Relaxed structures: TiNi2Ga

Biaxial strain was applied to TiNi2Ga in the (001) plane. Positive strain is tensile. The atoms and the rest of the lattice relaxed, so that the only stress is the imposed one.

TiNi2Ga (P4/mmm), relaxed in MS1 (VASP):
{"group": "P4/mmm", "cell": {"a": 3.009, "c": 5.583}, "sites": [["Ga", "1a", 0, 0, 0], ["Ni", "2h", 0.5, 0.5, 0.2539], ["Ti", "1b", 0, 0, 0.5]]}

TiNi2Ga (P4/mmm), -1.6% biaxial strain in the (001) plane, relaxed in r2SCAN (our DFT code):
{"group": "P4/mmm", "cell": {"a": 2.974, "c": 5.688}, "sites": [["Ga", "1a", 0, 0, 0], ["Ni", "2h", 0.5, 0.5, 0.2532], ["Ti", "1b", 0, 0, 0.5]]}

TiNi2Ga (P4/mmm), -1.6% biaxial strain in the (001) plane, relaxed in PBEsol (GPAW):
{"group": "P4/mmm", "cell": {"a": 2.966, "c": 5.671}, "sites": [["Ga", "1a", 0, 0, 0], ["Ni", "2h", 0.5, 0.5, 0.2548], ["Ti", "1b", 0, 0, 0.5]]}

TiNi2Ga (P4/mmm), -1.6% biaxial strain in the (001) plane, relaxed in MS1 (VASP):
{"group": "P4/mmm", "cell": {"a": 2.961, "c": 5.697}, "sites": [["Ga", "1a", 0, 0, 0], ["Ni", "2h", 0.5, 0.5, 0.2493], ["Ti", "1b", 0, 0, 0.5]]}

TiNi2Ga (P4/mmm), -0.8% biaxial strain in the (001) plane, relaxed in r2SCAN (our DFT code):
{"group": "P4/mmm", "cell": {"a": 2.998, "c": 5.628}, "sites": [["Ga", "1a", 0, 0, 0], ["Ni", "2h", 0.5, 0.5, 0.2544], ["Ti", "1b", 0, 0, 0.5]]}

TiNi2Ga (P4/mmm), -0.8% biaxial strain in the (001) plane, relaxed in PBEsol (GPAW):
{"group": "P4/mmm", "cell": {"a": 2.99, "c": 5.611}, "sites": [["Ga", "1a", 0, 0, 0], ["Ni", "2h", 0.5, 0.5, 0.2556], ["Ti", "1b", 0, 0, 0.5]]}

TiNi2Ga (P4/mmm), -0.8% biaxial strain in the (001) plane, relaxed in MS1 (VASP):
{"group": "P4/mmm", "cell": {"a": 2.986, "c": 5.639}, "sites": [["Ga", "1a", 0, 0, 0], ["Ni", "2h", 0.5, 0.5, 0.2524], ["Ti", "1b", 0, 0, 0.5]]}

TiNi2Ga (P4/mmm), +0.8% biaxial strain in the (001) plane, relaxed in r2SCAN (our DFT code):
{"group": "P4/mmm", "cell": {"a": 3.046, "c": 5.53}, "sites": [["Ga", "1a", 0, 0, 0], ["Ni", "2h", 0.5, 0.5, 0.2546], ["Ti", "1b", 0, 0, 0.5]]}

TiNi2Ga (P4/mmm), +0.8% biaxial strain in the (001) plane, relaxed in PBEsol (GPAW):
{"group": "P4/mmm", "cell": {"a": 3.038, "c": 5.51}, "sites": [["Ga", "1a", 0, 0, 0], ["Ni", "2h", 0.5, 0.5, 0.2556], ["Ti", "1b", 0, 0, 0.5]]}

TiNi2Ga (P4/mmm), +0.8% biaxial strain in the (001) plane, relaxed in MS1 (VASP):
{"group": "P4/mmm", "cell": {"a": 3.034, "c": 5.533}, "sites": [["Ga", "1a", 0, 0, 0], ["Ni", "2h", 0.5, 0.5, 0.254], ["Ti", "1b", 0, 0, 0.5]]}

TiNi2Ga (P4/mmm), +1.6% biaxial strain in the (001) plane, relaxed in r2SCAN (our DFT code):
{"group": "P4/mmm", "cell": {"a": 3.07, "c": 5.486}, "sites": [["Ga", "1a", 0, 0, 0], ["Ni", "2h", 0.5, 0.5, 0.2543], ["Ti", "1b", 0, 0, 0.5]]}

TiNi2Ga (P4/mmm), +1.6% biaxial strain in the (001) plane, relaxed in PBEsol (GPAW):
{"group": "P4/mmm", "cell": {"a": 3.062, "c": 5.463}, "sites": [["Ga", "1a", 0, 0, 0], ["Ni", "2h", 0.5, 0.5, 0.2552], ["Ti", "1b", 0, 0, 0.5]]}

TiNi2Ga (P4/mmm), +1.6% biaxial strain in the (001) plane, relaxed in MS1 (VASP):
{"group": "P4/mmm", "cell": {"a": 3.058, "c": 5.489}, "sites": [["Ga", "1a", 0, 0, 0], ["Ni", "2h", 0.5, 0.5, 0.2538], ["Ti", "1b", 0, 0, 0.5]]}

TiNi2Ga (P4/mmm), +1.6% biaxial strain in the (001) plane, other dimensions held, relaxed in r2SCAN (our DFT code):
{"group": "P4/mmm", "cell": {"a": 3.07, "c": 5.576}, "sites": [["Ga", "1a", 0, 0, 0], ["Ni", "2h", 0.5, 0.5, 0.256], ["Ti", "1b", 0, 0, 0.5]]}

TiNi2Ga (P4/mmm), +1.6% biaxial strain in the (001) plane, other dimensions held, relaxed in PBEsol (GPAW):
{"group": "P4/mmm", "cell": {"a": 3.062, "c": 5.558}, "sites": [["Ga", "1a", 0, 0, 0], ["Ni", "2h", 0.5, 0.5, 0.257], ["Ti", "1b", 0, 0, 0.5]]}

TiNi2Ga (P4/mmm), +1.6% biaxial strain in the (001) plane, other dimensions held, relaxed in MS1 (VASP):
{"group": "P4/mmm", "cell": {"a": 3.058, "c": 5.583}, "sites": [["Ga", "1a", 0, 0, 0], ["Ni", "2h", 0.5, 0.5, 0.2553], ["Ti", "1b", 0, 0, 0.5]]}
